Monoclinic Ti2V4MoWGe4 from first principles

This crystal was built from TiV2WSi2 (Amm2; itself made from TiSi2 by substitution) by replacing 50% of the W by Mo in an ordered pattern, then replacing Si by Ge.

Method
Our DFT code relaxed the cell in r2SCAN, with our DFT code's soft PAW datasets, plane waves to 500 eV, Gaussian smearing of 0.1 eV. That geometry also served for the hybrid HISS+SOC (our DFT code). A copy was also relaxed with the hybrid HSE06 (our DFT code) and PBEsol (our DFT code).

Computing times, on virtual CPUs of a shared AMD EPYC server
Method | k-points | One run
r2SCAN (our DFT code) | 7×7×6 | 3 min on 2 CPUs
r2SCAN (GPAW) | 7×7×6 | not given
PBEsol (our DFT code) | 7×7×6 | 2.9 min on 1 CPU
r2SCAN+SOC (our DFT code) | 7×7×6 | 2.4 min on 4 CPUs
HISS+SOC (our DFT code) | 7×7×6 | 26 min on 16 CPUs
HSE06 (our DFT code) | 7×7×6 | 3.3 min on 16 CPUs
One run is the wall time to compute the 12-atom cell from scratch, at fixed geometry with those k-points, plus any analysis of its bands, orbitals and charges, which differs between methods.

HSE06 tends to make a metal's bands too wide and its moments too large, so a GGA is often nearer to measurement. HISS+SOC tends to make a metal's bands too wide and its moments too large, so a GGA is often nearer to measurement. HISS is a doubly range-separated hybrid on PBE, with exact exchange only at middle range. The density of states is a broadened average over interpolated bands, and can be 20% or more from the value at the Fermi level itself.

Properties
Property | r2SCAN | HSE06 | PBEsol | HISS+SOC
Formation energy (eV/atom) | −0.125 | −0.169 | −0.178 | n/a
Volume per atom (Å³) | 14.94 | 14.79 | 14.65 | n/a
Density of states within 0.4 eV of E_F (states/eV per atom) | 0.64 | 0.45 | 0.69 | 0.34

It has no band gap in r2SCAN. It has none in HISS+SOC or HSE06 either.

Stability
At 0 K, the machine-learned potential MACE-MPA-0 finds no imaginary vibration at the zone centre.

Structure
The crystal is monoclinic (Cm). Its primitive cell in extended XYZ format, in Å:
12
Lattice="3.1016 4.6759 0.0079 -3.1016 4.6759 0.0079 0 -2.3282 6.1768" pbc="T T T"
Ge -1.551 1.956 3.048
Ge 1.551 1.961 3.049
Ge 0.003 -0.392 3.116
Ge -0.003 4.284 3.124
Ti 0.008 7.203 5.159
Ti -0.008 2.527 5.151
V -1.551 4.905 5.185
V 1.551 4.883 5.187
V 0.001 7.216 1.006
V -0.001 2.54 0.998
Mo -1.551 4.87 1.071
W 1.551 4.863 1.071